Relaxed structures: Pt2GaSb

Biaxial strain was applied to Pt2GaSb in the (001) plane. Positive strain is tensile. Indices refer to the conventional cell of the ordered crystal (Pmn21). The atoms and the rest of the lattice relaxed, so that the only stress is the imposed one.

Pt2GaSb (Pmn21), relaxed in WC (SIESTA):
{"group": "Pmn2_1", "cell": {"a": 3.845, "b": 6.06, "c": 6.182}, "sites": [["Ga", "2a", 0, 0.4383, 0.0976], ["Pt", "2a", 0, 0.2803, 0.6809], ["Pt", "2a", 0, 0.7412, 0.8117], ["Sb", "2a", 0, 0.9323, 0.4098]]}

Pt2GaSb (Pmn21), -1.2% biaxial strain in the (001) plane, relaxed in PBEsol (VASP):
{"group": "Pmn2_1", "cell": {"a": 3.778, "b": 5.934, "c": 6.255}, "sites": [["Ga", "2a", 0, 0.4406, 0.0945], ["Pt", "2a", 0, 0.2747, 0.6827], ["Pt", "2a", 0, 0.7418, 0.8096], ["Sb", "2a", 0, 0.931, 0.4132]]}

Pt2GaSb (Pmn21), -1.2% biaxial strain in the (001) plane, relaxed in WC (SIESTA):
{"group": "Pmn2_1", "cell": {"a": 3.799, "b": 5.987, "c": 6.282}, "sites": [["Ga", "2a", 0, 0.4384, 0.0946], ["Pt", "2a", 0, 0.2784, 0.6813], ["Pt", "2a", 0, 0.7414, 0.8113], ["Sb", "2a", 0, 0.9311, 0.4128]]}

Pt2GaSb (Pmn21), +1.2% biaxial strain in the (001) plane, relaxed in PBEsol (VASP):
{"group": "Pmn2_1", "cell": {"a": 3.87, "b": 6.078, "c": 6.065}, "sites": [["Ga", "2a", 0, 0.44, 0.1002], ["Pt", "2a", 0, 0.2771, 0.6819], ["Pt", "2a", 0, 0.7396, 0.8101], ["Sb", "2a", 0, 0.9327, 0.4077]]}

Pt2GaSb (Pmn21), +1.2% biaxial strain in the (001) plane, relaxed in WC (SIESTA):
{"group": "Pmn2_1", "cell": {"a": 3.891, "b": 6.132, "c": 6.082}, "sites": [["Ga", "2a", 0, 0.4379, 0.101], ["Pt", "2a", 0, 0.2817, 0.6799], ["Pt", "2a", 0, 0.7403, 0.8124], ["Sb", "2a", 0, 0.9329, 0.4067]]}

Pt2GaSb (Pmn21), +2.4% biaxial strain in the (001) plane, relaxed in PBEsol (VASP):
{"group": "Pmn2_1", "cell": {"a": 3.916, "b": 6.15, "c": 5.972}, "sites": [["Ga", "2a", 0, 0.4396, 0.1033], ["Pt", "2a", 0, 0.278, 0.6813], ["Pt", "2a", 0, 0.7381, 0.8104], ["Sb", "2a", 0, 0.933, 0.4049]]}

Pt2GaSb (Pmn21), +2.4% biaxial strain in the (001) plane, relaxed in WC (SIESTA):
{"group": "Pmn2_1", "cell": {"a": 3.937, "b": 6.205, "c": 5.986}, "sites": [["Ga", "2a", 0, 0.4375, 0.1044], ["Pt", "2a", 0, 0.2831, 0.6795], ["Pt", "2a", 0, 0.7392, 0.8127], ["Sb", "2a", 0, 0.9337, 0.4034]]}

Pt2GaSb (Pmn21), +2.4% biaxial strain in the (001) plane, other dimensions held, relaxed in PBEsol (VASP):
{"group": "Pmn2_1", "cell": {"a": 3.916, "b": 6.15, "c": 6.158}, "sites": [["Ga", "2a", 0, 0.4441, 0.1008], ["Pt", "2a", 0, 0.2739, 0.6832], ["Pt", "2a", 0, 0.7356, 0.8072], ["Sb", "2a", 0, 0.9343, 0.4089]]}

Pt2GaSb (Pmn21), +2.4% biaxial strain in the (001) plane, other dimensions held, relaxed in WC (SIESTA):
{"group": "Pmn2_1", "cell": {"a": 3.937, "b": 6.205, "c": 6.182}, "sites": [["Ga", "2a", 0, 0.4417, 0.1009], ["Pt", "2a", 0, 0.2791, 0.6815], ["Pt", "2a", 0, 0.7367, 0.8096], ["Sb", "2a", 0, 0.9352, 0.408]]}
